Relaxed structures: Mg4IrRh3

In Mg4IrRh3, one Mg atom in 16 (next to 3 Ir and 5 Rh) was replaced by Al or Cd. All runs used one cell of 32 atoms, in which the atoms and the lattice relaxed.

Mg4IrRh3 (R-3m), relaxed in HSE06:
{"group": "R-3m", "cell": {"a": 4.363, "c": 21.373}, "sites": [["Ir", "3b", 0, 0, 0.5], ["Mg", "6c", 0, 0, 0.1247], ["Mg", "6c", 0, 0, 0.3748], ["Rh", "3a", 0, 0, 0], ["Rh", "6c", 0, 0, 0.2495]]}

Mg4IrRh3 (R-3m), relaxed in HSE12s:
{"group": "R-3m", "cell": {"a": 4.35, "c": 21.309}, "sites": [["Ir", "3b", 0, 0, 0.5], ["Mg", "6c", 0, 0, 0.1247], ["Mg", "6c", 0, 0, 0.3747], ["Rh", "3a", 0, 0, 0], ["Rh", "6c", 0, 0, 0.2495]]}

Al substituting for Mg (next to 3 Ir and 5 Rh) in Mg4IrRh3 (R-3m), 1 in 16, relaxed in r2SCAN:
{"group": "R3m", "cell": {"a": 8.717, "c": 21.369}, "sites": [["Al", "3a", 0, 0, 0.8745], ["Ir", "3a", 0, 0, 0.5003], ["Ir", "9b", 0.0085, 0.5043, 0.5011], ["Mg", "3a", 0, 0, 0.1249], ["Mg", "3a", 0, 0, 0.3748], ["Mg", "3a", 0, 0, 0.625], ["Mg", "9b", 0.0001, 0.5001, 0.8752], ["Mg", "9b", 0.0019, 0.5009, 0.1243], ["Mg", "9b", 0.1668, 0.3337, 0.7083], ["Mg", "9b", 0.1675, 0.335, 0.9591], ["Rh", "3a", 0, 0, 0.2494], ["Rh", "3a", 0, 0, 0.7526], ["Rh", "3a", 0, 0, 0.9967], ["Rh", "9b", 0.001, 0.5005, 0.7505], ["Rh", "9b", 0.1672, 0.3344, 0.3332], ["Rh", "9b", 0.1706, 0.3412, 0.5822]]}

Al substituting for Mg (next to 3 Ir and 5 Rh) in Mg4IrRh3 (R-3m), 1 in 16, relaxed in PBEsol:
{"group": "R3m", "cell": {"a": 8.697, "c": 21.318}, "sites": [["Al", "3a", 0, 0, 0.1253], ["Ir", "3a", 0, 0, 0.4998], ["Ir", "9b", 0.171, 0.342, 0.8322], ["Mg", "3a", 0, 0, 0.3749], ["Mg", "3a", 0, 0, 0.6253], ["Mg", "3a", 0, 0, 0.8752], ["Mg", "9b", 0.0004, 0.5002, 0.6252], ["Mg", "9b", 0.0021, 0.501, 0.374], ["Mg", "9b", 0.1667, 0.3334, 0.458], ["Mg", "9b", 0.1678, 0.3355, 0.2093], ["Rh", "3a", 0, 0, 0.0034], ["Rh", "3a", 0, 0, 0.2471], ["Rh", "3a", 0, 0, 0.7508], ["Rh", "9b", 0.0011, 0.5005, 0.0001], ["Rh", "9b", 0.0082, 0.5041, 0.7514], ["Rh", "9b", 0.1672, 0.3343, 0.5826]]}

Al substituting for Mg (next to 3 Ir and 5 Rh) in Mg4IrRh3 (R-3m), 1 in 16, relaxed in HSE06:
{"group": "R3m", "cell": {"a": 8.699, "c": 21.329}, "sites": [["Al", "3a", 0, 0, 0.8745], ["Ir", "3a", 0, 0, 0.5002], ["Ir", "9b", 0.0088, 0.5044, 0.5012], ["Mg", "3a", 0, 0, 0.1248], ["Mg", "3a", 0, 0, 0.3747], ["Mg", "3a", 0, 0, 0.625], ["Mg", "9b", 0.0001, 0.5, 0.8753], ["Mg", "9b", 0.002, 0.501, 0.1242], ["Mg", "9b", 0.1669, 0.3338, 0.7082], ["Mg", "9b", 0.1676, 0.3353, 0.9592], ["Rh", "3a", 0, 0, 0.2492], ["Rh", "3a", 0, 0, 0.7528], ["Rh", "3a", 0, 0, 0.9965], ["Rh", "9b", 0.001, 0.5005, 0.7507], ["Rh", "9b", 0.1673, 0.3346, 0.3332], ["Rh", "9b", 0.1708, 0.3416, 0.582]]}

Cd substituting for Mg (next to 3 Ir and 5 Rh) in Mg4IrRh3 (R-3m), 1 in 16, relaxed in r2SCAN:
{"group": "R3m", "cell": {"a": 8.767, "c": 21.463}, "sites": [["Cd", "3a", 0, 0, 0.8762], ["Ir", "3a", 0, 0, 0.5009], ["Ir", "9b", 0.1682, 0.3364, 0.8326], ["Mg", "3a", 0, 0, 0.1251], ["Mg", "3a", 0, 0, 0.3753], ["Mg", "3a", 0, 0, 0.6258], ["Mg", "9b", 0.0005, 0.5003, 0.3746], ["Mg", "9b", 0.0008, 0.5004, 0.875], ["Mg", "9b", 0.0011, 0.5005, 0.1245], ["Mg", "9b", 0.1667, 0.3334, 0.9584], ["Rh", "3a", 0, 0, 0.002], ["Rh", "3a", 0, 0, 0.2498], ["Rh", "3a", 0, 0, 0.7493], ["Rh", "9b", 0.0002, 0.5001, 0.9998], ["Rh", "9b", 0.0014, 0.5007, 0.7503], ["Rh", "9b", 0.0049, 0.5025, 0.2499]]}

Cd substituting for Mg (next to 3 Ir and 5 Rh) in Mg4IrRh3 (R-3m), 1 in 16, relaxed in PBEsol:
{"group": "R3m", "cell": {"a": 8.742, "c": 21.404}, "sites": [["Cd", "3a", 0, 0, 0.8762], ["Ir", "3a", 0, 0, 0.501], ["Ir", "9b", 0.1679, 0.3357, 0.8326], ["Mg", "3a", 0, 0, 0.125], ["Mg", "3a", 0, 0, 0.3752], ["Mg", "3a", 0, 0, 0.626], ["Mg", "9b", 0.0002, 0.5001, 0.6252], ["Mg", "9b", 0.0006, 0.5003, 0.3745], ["Mg", "9b", 0.0009, 0.5004, 0.8752], ["Mg", "9b", 0.001, 0.5005, 0.1244], ["Rh", "3a", 0, 0, 0.0018], ["Rh", "3a", 0, 0, 0.2496], ["Rh", "3a", 0, 0, 0.7498], ["Rh", "9b", 0.0002, 0.5001, 0.9998], ["Rh", "9b", 0.0016, 0.5008, 0.7505], ["Rh", "9b", 0.0045, 0.5023, 0.2496]]}

Cd substituting for Mg (next to 3 Ir and 5 Rh) in Mg4IrRh3 (R-3m), 1 in 16, relaxed in HSE06:
{"group": "R3m", "cell": {"a": 8.753, "c": 21.43}, "sites": [["Cd", "3a", 0, 0, 0.8759], ["Ir", "3a", 0, 0, 0.5004], ["Ir", "9b", 0.1686, 0.3372, 0.8327], ["Mg", "3a", 0, 0, 0.1248], ["Mg", "3a", 0, 0, 0.3749], ["Mg", "3a", 0, 0, 0.6255], ["Mg", "9b", 0.0002, 0.5001, 0.3747], ["Mg", "9b", 0.0003, 0.5001, 0.8752], ["Mg", "9b", 0.0004, 0.5002, 0.1247], ["Mg", "9b", 0.1667, 0.3334, 0.9585], ["Rh", "3a", 0, 0, 0.0018], ["Rh", "3a", 0, 0, 0.2494], ["Rh", "3a", 0, 0, 0.7489], ["Rh", "9b", 0.0001, 0.5, 0], ["Rh", "9b", 0.0007, 0.5003, 0.7505], ["Rh", "9b", 0.005, 0.5025, 0.25]]}

Cd substituting for Mg (next to 3 Ir and 5 Rh) in Mg4IrRh3 (R-3m), 1 in 16, relaxed in HSE12s:
{"group": "R3m", "cell": {"a": 8.726, "c": 21.363}, "sites": [["Cd", "3a", 0, 0, 0.8758], ["Ir", "3a", 0, 0, 0.5002], ["Ir", "9b", 0.1689, 0.3379, 0.8326], ["Mg", "3a", 0, 0, 0.1246], ["Mg", "3a", 0, 0, 0.3748], ["Mg", "3a", 0, 0, 0.6254], ["Mg", "9b", 0, 0.5, 0.1247], ["Mg", "9b", 0.0001, 0.5, 0.6252], ["Mg", "9b", 0.0001, 0.5001, 0.3747], ["Mg", "9b", 0.0002, 0.5001, 0.8752], ["Rh", "3a", 0, 0, 0.002], ["Rh", "3a", 0, 0, 0.2493], ["Rh", "3a", 0, 0, 0.7486], ["Rh", "9b", 0.0001, 0.5001, 0], ["Rh", "9b", 0.0003, 0.5001, 0.7506], ["Rh", "9b", 0.0056, 0.5028, 0.25]]}
